Relaxed structures: Cs2GeCl3Br

In Cs2GeCl3Br, a fraction x of the Cs atoms was replaced by Rb. Every composition used one cell of 14 atoms with 4 of these sites, and the atoms and the lattice relaxed.

Cs2GeCl3Br (Fmm2), relaxed in HSE06 (VASP):
{"group": "Fmm2", "cell": {"a": 7.521, "b": 7.522, "c": 17.844}, "sites": [["Br", "4a", 0, 0, 0.7995], ["Cl", "4a", 0, 0, 0.4897], ["Cl", "8b", 0.25, 0.25, 0.1336], ["Cs", "4a", 0, 0, 0.2778], ["Cs", "4a", 0, 0, 0.9988], ["Ge", "4a", 0, 0, 0.6308]]}

Cs2GeCl3Br (Fmm2), relaxed in PBEsol (VASP):
{"group": "Fmm2", "cell": {"a": 7.397, "b": 7.4, "c": 17.349}, "sites": [["Br", "4a", 0, 0, 0.2024], ["Cl", "4a", 0, 0, 0.5154], ["Cl", "8b", 0.25, 0.25, 0.3646], ["Cs", "4a", 0, 0, 0.0004], ["Cs", "4a", 0, 0, 0.7215], ["Ge", "4a", 0, 0, 0.3673]]}

Cs2GeCl3Br (Fmm2), relaxed in r2SCAN (VASP):
{"group": "Fmm2", "cell": {"a": 7.48, "b": 7.482, "c": 17.682}, "sites": [["Br", "4a", 0, 0, 0.201], ["Cl", "4a", 0, 0, 0.5124], ["Cl", "8b", 0.25, 0.25, 0.3656], ["Cs", "4a", 0, 0, 0.0007], ["Cs", "4a", 0, 0, 0.722], ["Ge", "4a", 0, 0, 0.3688]]}

Cs2GeCl3Br (Fmm2), relaxed in GAM (VASP):
{"group": "Fmm2", "cell": {"a": 7.647, "b": 7.648, "c": 17.904}, "sites": [["Br", "4a", 0, 0, 0.8002], ["Cl", "4a", 0, 0, 0.4845], ["Cl", "8b", 0.25, 0.25, 0.1345], ["Cs", "4a", 0, 0, 0.2809], ["Cs", "4a", 0, 0, 0.9989], ["Ge", "4a", 0, 0, 0.6304]]}

Cs3RbGe2Cl6Br2 (Amm2), unstable to distortion according to a learned potential, relaxed in PBEsol (VASP):
{"group": "Amm2", "cell": {"a": 7.386, "b": 7.382, "c": 17.156}, "sites": [["Br", "2a", 0, 0, 0.1954], ["Br", "2b", 0.5, 0, 0.7029], ["Cl", "2a", 0, 0, 0.5141], ["Cl", "2b", 0.5, 0, 0.0179], ["Cl", "8f", 0.2475, 0.2478, 0.8665], ["Cs", "2a", 0, 0, 0.7202], ["Cs", "2b", 0.5, 0, 0.2217], ["Cs", "2b", 0.5, 0, 0.5011], ["Ge", "2a", 0, 0, 0.3671], ["Ge", "2b", 0.5, 0, 0.8692], ["Rb", "2a", 0, 0, 0.9967]]}

Cs3RbGe2Cl6Br2 (Amm2), unstable to distortion according to a learned potential, relaxed in r2SCAN (VASP):
{"group": "Amm2", "cell": {"a": 7.462, "b": 7.458, "c": 17.481}, "sites": [["Br", "2a", 0, 0, 0.191], ["Br", "2b", 0.5, 0, 0.7021], ["Cl", "2a", 0, 0, 0.5109], ["Cl", "2b", 0.5, 0, 0.0153], ["Cl", "8f", 0.2474, 0.2478, 0.868], ["Cs", "2a", 0, 0, 0.7207], ["Cs", "2b", 0.5, 0, 0.2219], ["Cs", "2b", 0.5, 0, 0.502], ["Ge", "2a", 0, 0, 0.3695], ["Ge", "2b", 0.5, 0, 0.871], ["Rb", "2a", 0, 0, 0.996]]}

Cs3RbGe2Cl6Br2 (Amm2), unstable to distortion according to a learned potential, relaxed in GAM (VASP):
{"group": "Amm2", "cell": {"a": 7.628, "b": 7.626, "c": 17.72}, "sites": [["Br", "2a", 0, 0, 0.8109], ["Br", "2b", 0.5, 0, 0.2993], ["Cl", "2a", 0, 0, 0.4867], ["Cl", "2b", 0.5, 0, 0.9827], ["Cl", "8f", 0.247, 0.2476, 0.1317], ["Cs", "2a", 0, 0, 0.2821], ["Cs", "2b", 0.5, 0, 0.4978], ["Cs", "2b", 0.5, 0, 0.781], ["Ge", "2a", 0, 0, 0.6288], ["Ge", "2b", 0.5, 0, 0.128], ["Rb", "2a", 0, 0, 0.0038]]}

CsRbGeCl3Br (Amm2), unstable to distortion according to a learned potential, relaxed in PBEsol (VASP):
{"group": "Amm2", "cell": {"a": 7.362, "b": 7.351, "c": 17.018}, "sites": [["Br", "2a", 0, 0, 0.8051], ["Br", "2b", 0.5, 0, 0.2956], ["Cl", "2a", 0, 0, 0.4853], ["Cl", "2b", 0.5, 0, 0.9777], ["Cl", "8f", 0.2494, 0.2495, 0.1351], ["Cs", "2a", 0, 0, 0.2808], ["Cs", "2b", 0.5, 0, 0.498], ["Ge", "2a", 0, 0, 0.6341], ["Ge", "2b", 0.5, 0, 0.1304], ["Rb", "2a", 0, 0, 0.0036], ["Rb", "2b", 0.5, 0, 0.7768]]}

CsRbGeCl3Br (Amm2), unstable to distortion according to a learned potential, relaxed in r2SCAN (VASP):
{"group": "Amm2", "cell": {"a": 7.431, "b": 7.419, "c": 17.294}, "sites": [["Br", "2a", 0, 0, 0.808], ["Br", "2b", 0.5, 0, 0.2954], ["Cl", "2a", 0, 0, 0.488], ["Cl", "2b", 0.5, 0, 0.9794], ["Cl", "8f", 0.2494, 0.2496, 0.1343], ["Cs", "2a", 0, 0, 0.2809], ["Cs", "2b", 0.5, 0, 0.497], ["Ge", "2a", 0, 0, 0.6326], ["Ge", "2b", 0.5, 0, 0.1292], ["Rb", "2a", 0, 0, 0.0042], ["Rb", "2b", 0.5, 0, 0.776]]}

CsRbGeCl3Br (Amm2), unstable to distortion according to a learned potential, relaxed in GAM (VASP):
{"group": "Amm2", "cell": {"a": 7.594, "b": 7.582, "c": 17.516}, "sites": [["Br", "2a", 0, 0, 0.8097], ["Br", "2b", 0.5, 0, 0.2968], ["Cl", "2a", 0, 0, 0.4857], ["Cl", "2b", 0.5, 0, 0.9766], ["Cl", "8f", 0.249, 0.2492, 0.1338], ["Cs", "2a", 0, 0, 0.2831], ["Cs", "2b", 0.5, 0, 0.497], ["Ge", "2a", 0, 0, 0.6312], ["Ge", "2b", 0.5, 0, 0.1287], ["Rb", "2a", 0, 0, 0.0039], ["Rb", "2b", 0.5, 0, 0.7801]]}

CsRb3Ge2Cl6Br2 (Amm2), relaxed in PBEsol (VASP):
{"group": "Amm2", "cell": {"a": 7.343, "b": 7.339, "c": 16.815}, "sites": [["Br", "2a", 0, 0, 0.1977], ["Br", "2b", 0.5, 0, 0.6952], ["Cl", "2a", 0, 0, 0.5208], ["Cl", "2b", 0.5, 0, 0.0171], ["Cl", "8f", 0.2481, 0.2483, 0.8669], ["Cs", "2b", 0.5, 0, 0.2199], ["Ge", "2a", 0, 0, 0.3692], ["Ge", "2b", 0.5, 0, 0.8674], ["Rb", "2a", 0, 0, 0.7219], ["Rb", "2a", 0, 0, 0.9986], ["Rb", "2b", 0.5, 0, 0.497]]}

CsRb3Ge2Cl6Br2 (Amm2), relaxed in r2SCAN (VASP):
{"group": "Amm2", "cell": {"a": 7.405, "b": 7.403, "c": 17.083}, "sites": [["Br", "2a", 0, 0, 0.8046], ["Br", "2b", 0.5, 0, 0.3073], ["Cl", "2a", 0, 0, 0.4816], ["Cl", "2b", 0.5, 0, 0.9853], ["Cl", "8f", 0.248, 0.2481, 0.1318], ["Cs", "2b", 0.5, 0, 0.7802], ["Ge", "2a", 0, 0, 0.6287], ["Ge", "2b", 0.5, 0, 0.1308], ["Rb", "2a", 0, 0, 0.0014], ["Rb", "2a", 0, 0, 0.2773], ["Rb", "2b", 0.5, 0, 0.5033]]}

CsRb3Ge2Cl6Br2 (Amm2), relaxed in GAM (VASP):
{"group": "Amm2", "cell": {"a": 7.569, "b": 7.568, "c": 17.294}, "sites": [["Br", "2a", 0, 0, 0.8061], ["Br", "2b", 0.5, 0, 0.3091], ["Cl", "2a", 0, 0, 0.4792], ["Cl", "2b", 0.5, 0, 0.9831], ["Cl", "8f", 0.2479, 0.2482, 0.1313], ["Cs", "2b", 0.5, 0, 0.7819], ["Ge", "2a", 0, 0, 0.6277], ["Ge", "2b", 0.5, 0, 0.1292], ["Rb", "2a", 0, 0, 0.0013], ["Rb", "2a", 0, 0, 0.2817], ["Rb", "2b", 0.5, 0, 0.5034]]}

Rb2GeCl3Br (Fmm2), relaxed in HSE06 (VASP):
{"group": "Fmm2", "cell": {"a": 7.422, "b": 7.424, "c": 17.029}, "sites": [["Br", "4a", 0, 0, 0.8041], ["Cl", "4a", 0, 0, 0.4818], ["Cl", "8b", 0.25, 0.25, 0.1334], ["Ge", "4a", 0, 0, 0.6304], ["Rb", "4a", 0, 0, 0.0013], ["Rb", "4a", 0, 0, 0.2795]]}

Rb2GeCl3Br (Fmm2), relaxed in PBEsol (VASP):
{"group": "Fmm2", "cell": {"a": 7.312, "b": 7.313, "c": 16.66}, "sites": [["Br", "4a", 0, 0, 0.197], ["Cl", "4a", 0, 0, 0.5217], ["Cl", "8b", 0.25, 0.25, 0.3651], ["Ge", "4a", 0, 0, 0.368], ["Rb", "4a", 0, 0, 0.7212], ["Rb", "4a", 0, 0, 0.9979]]}

Rb2GeCl3Br (Fmm2), relaxed in r2SCAN (VASP):
{"group": "Fmm2", "cell": {"a": 7.366, "b": 7.368, "c": 16.884}, "sites": [["Br", "4a", 0, 0, 0.8043], ["Cl", "4a", 0, 0, 0.48], ["Cl", "8b", 0.25, 0.25, 0.1341], ["Ge", "4a", 0, 0, 0.6308], ["Rb", "4a", 0, 0, 0.002], ["Rb", "4a", 0, 0, 0.2785]]}

Rb2GeCl3Br (Fmm2), relaxed in GAM (VASP):
{"group": "Fmm2", "cell": {"a": 7.524, "b": 7.527, "c": 17.097}, "sites": [["Br", "4a", 0, 0, 0.8058], ["Cl", "4a", 0, 0, 0.4777], ["Cl", "8b", 0.25, 0.25, 0.1335], ["Ge", "4a", 0, 0, 0.6299], ["Rb", "4a", 0, 0, 0.0018], ["Rb", "4a", 0, 0, 0.2817]]}
